Relaxed structures: Sr2Rh4PdSb3

One point defect at a time was put into Sr2Rh4PdSb3: Sr vacancy; Rh vacancy (site 3 of 3); Sb vacancy (4-fold site). The perfect cell has 30 atoms. Its lattice was held, and the atoms relaxed.

Sr2Rh4PdSb3 (P-4m2), relaxed in r2SCAN:
{"group": "P-4m2", "cell": {"a": 4.428, "c": 10.826}, "sites": [["Pd", "1c", 0.5, 0.5, 0.5], ["Rh", "1a", 0, 0, 0], ["Rh", "1b", 0.5, 0.5, 0], ["Rh", "2g", 0, 0.5, 0.3687], ["Sb", "1d", 0, 0, 0.5], ["Sb", "2g", 0, 0.5, 0.1317], ["Sr", "2g", 0, 0.5, 0.7415]]}

Sr2Rh4PdSb3 (P-4m2), relaxed in PBEsol:
{"group": "P-4m2", "cell": {"a": 4.354, "c": 10.916}, "sites": [["Pd", "1c", 0.5, 0.5, 0.5], ["Rh", "1a", 0, 0, 0], ["Rh", "1b", 0.5, 0.5, 0], ["Rh", "2g", 0, 0.5, 0.3665], ["Sb", "1d", 0, 0, 0.5], ["Sb", "2g", 0, 0.5, 0.1325], ["Sr", "2g", 0, 0.5, 0.7405]]}

A neutral Sr vacancy in Sr2Rh4PdSb3 (P-4m2), 30-atom cell, relaxed in r2SCAN:
29
Lattice="4.4282 4.4282 0 -4.4282 8.8564 0 0 0 10.8257" pbc="T T T"
Rh 0.011 4.444 0.003
Rh -2.214 6.642 0.023
Rh 2.195 6.627 0.006
Rh 0 8.856 0.012
Rh -2.195 11.086 0.006
Rh -0.011 13.268 0.003
Sb -2.182 4.389 1.438
Sb 2.214 4.428 1.444
Sb -2.246 8.896 1.438
Sr 0 6.638 2.804
Sr 0 11.075 2.804
Rh 2.214 4.428 4.007
Rh 2.193 8.844 4.006
Rh -2.193 8.869 4.006
Sb 0.002 0.09 5.356
Pd 2.196 2.225 5.397
Sb -0.002 4.338 5.356
Pd -2.214 6.642 5.395
Pd 2.232 6.631 5.397
Sb 0 8.856 5.428
Rh 0.003 6.593 6.801
Rh -0.003 11.12 6.801
Rh 0 2.214 6.881
Sr 2.214 4.428 8.01
Sr 2.215 8.846 8.022
Sr -2.215 8.867 8.022
Sb 0 2.214 9.447
Sb -0.009 6.646 9.395
Sb 0.009 11.067 9.395

A neutral Sr vacancy in Sr2Rh4PdSb3 (P-4m2), 30-atom cell, relaxed in PBEsol:
29
Lattice="4.3544 4.3544 0 -4.3544 8.7089 0 0 0 10.9159" pbc="T T T"
Rh 0.012 4.373 -0.001
Rh -2.177 6.532 0.03
Rh 0 8.709 0.017
Rh -0.012 13.045 -0.001
Sb -2.141 4.309 1.46
Sb 2.177 4.354 1.466
Sb -2.213 8.754 1.46
Sr -0.003 6.529 2.839
Sr 0.003 10.889 2.839
Rh 2.177 4.354 4.016
Rh -2.153 8.722 4.018
Rh 2.153 8.696 4.018
Sb 0.003 0.095 5.398
Pd 2.163 2.19 5.449
Sb -0.003 4.259 5.398
Pd -2.177 6.532 5.44
Pd 2.192 6.519 5.449
Sb 0 8.709 5.479
Rh 0 6.478 6.881
Rh 0 10.94 6.881
Rh 0 2.177 6.965
Sr 2.177 4.354 8.068
Sr -2.177 8.722 8.077
Sr 2.177 8.695 8.077
Sb 0 2.177 9.519
Sb -0.018 6.54 9.463
Sb 0.018 10.878 9.463
Rh 2.154 6.516 10.914
Rh -2.154 10.902 10.914

A neutral Rh vacancy (site 3 of 3) in Sr2Rh4PdSb3 (P-4m2), 30-atom cell, relaxed in r2SCAN:
29
Lattice="4.4282 4.4282 0 -4.4282 8.8564 0 0 0 10.8257" pbc="T T T"
Rh 2.185 6.664 0.011
Rh -2.185 11.049 0.011
Sb 2.214 4.428 1.413
Sb -2.229 4.469 1.419
Sb -2.199 8.816 1.419
Sr 0 2.214 2.725
Sr 0.053 6.635 2.887
Sr -0.053 11.077 2.887
Rh 2.214 4.428 3.994
Rh 2.181 8.843 3.994
Rh -2.181 8.87 3.994
Sb 0.006 0.054 5.382
Sb -0.006 4.374 5.382
Pd -2.214 6.642 5.445
Sb 0 8.856 5.457
Pd 1.584 2.209 5.599
Pd 2.845 6.647 5.599
Rh 0.192 6.583 6.735
Rh -0.192 11.13 6.735
Sr -2.195 4.444 7.986
Sr 2.214 4.428 8.004
Sr -2.233 8.84 7.986
Sb 0.015 6.655 9.318
Sb -0.015 11.057 9.318
Sb 0 2.214 9.503
Rh -2.214 6.642 10.749
Rh -0.006 4.468 10.813
Rh 0 8.856 10.778
Rh 0.006 13.245 10.813

A neutral Rh vacancy (site 3 of 3) in Sr2Rh4PdSb3 (P-4m2), 30-atom cell, relaxed in PBEsol:
29
Lattice="4.3544 4.3544 0 -4.3544 8.7089 0 0 0 10.9159" pbc="T T T"
Rh 2.155 6.551 0.004
Rh -2.155 10.867 0.004
Sb -2.19 4.392 1.441
Sb 2.177 4.354 1.434
Sb -2.164 8.671 1.441
Sr 0 2.177 2.767
Sr 0.046 6.523 2.92
Sr -0.046 10.895 2.92
Rh 2.177 4.354 4.014
Rh -2.143 8.735 4.008
Rh 2.143 8.682 4.008
Sb 0.008 0.045 5.435
Sb -0.008 4.309 5.435
Pd -2.177 6.532 5.482
Sb 0 8.709 5.502
Pd 1.582 2.176 5.656
Pd 2.773 6.533 5.656
Rh 0.185 6.477 6.817
Rh -0.185 10.94 6.817
Sr -2.162 4.378 8.044
Sr -2.193 8.686 8.044
Sr 2.177 4.354 8.068
Sb 0.017 6.544 9.39
Sb -0.017 10.874 9.39
Sb 0 2.177 9.534
Rh -2.177 6.532 10.841
Rh -0.006 4.388 10.899
Rh 0 8.709 10.872
Rh 0.006 13.03 10.899

A neutral Sb vacancy (4-fold site) in Sr2Rh4PdSb3 (P-4m2), 30-atom cell, relaxed in r2SCAN:
{"group": "C222", "cell": {"a": 6.262, "b": 18.787, "c": 10.826}, "sites": [["Pd", "2c", 0, 0.5, 0.5], ["Pd", "4h", 0, 0.161, 0.5], ["Rh", "2a", 0, 0, 0], ["Rh", "2b", 0, 0.5, 0], ["Rh", "4g", 0, 0.1682, 0], ["Rh", "4g", 0, 0.332, 0], ["Rh", "4k", 0.25, 0.25, 0.3759], ["Rh", "8l", 0.2457, 0.4169, 0.6355], ["Sb", "4h", 0, 0.3372, 0.5], ["Sb", "4k", 0.25, 0.25, 0.1365], ["Sb", "8l", 0.249, 0.4155, 0.8702], ["Sr", "4k", 0.25, 0.25, 0.7369], ["Sr", "8l", 0.2457, 0.0807, 0.2668]]}

A neutral Sb vacancy (4-fold site) in Sr2Rh4PdSb3 (P-4m2), 30-atom cell, relaxed in PBEsol:
{"group": "C222", "cell": {"a": 6.158, "b": 18.474, "c": 10.916}, "sites": [["Pd", "2c", 0, 0.5, 0.5], ["Pd", "4h", 0, 0.1612, 0.5], ["Rh", "2a", 0, 0, 0], ["Rh", "2b", 0, 0.5, 0], ["Rh", "4g", 0, 0.1682, 0], ["Rh", "4g", 0, 0.332, 0], ["Rh", "4k", 0.25, 0.25, 0.3742], ["Rh", "8l", 0.2482, 0.4176, 0.6361], ["Sb", "4h", 0, 0.3375, 0.5], ["Sb", "4k", 0.25, 0.25, 0.1375], ["Sb", "8l", 0.2492, 0.4155, 0.8687], ["Sr", "4k", 0.25, 0.25, 0.7356], ["Sr", "8l", 0.2464, 0.0808, 0.2673]]}
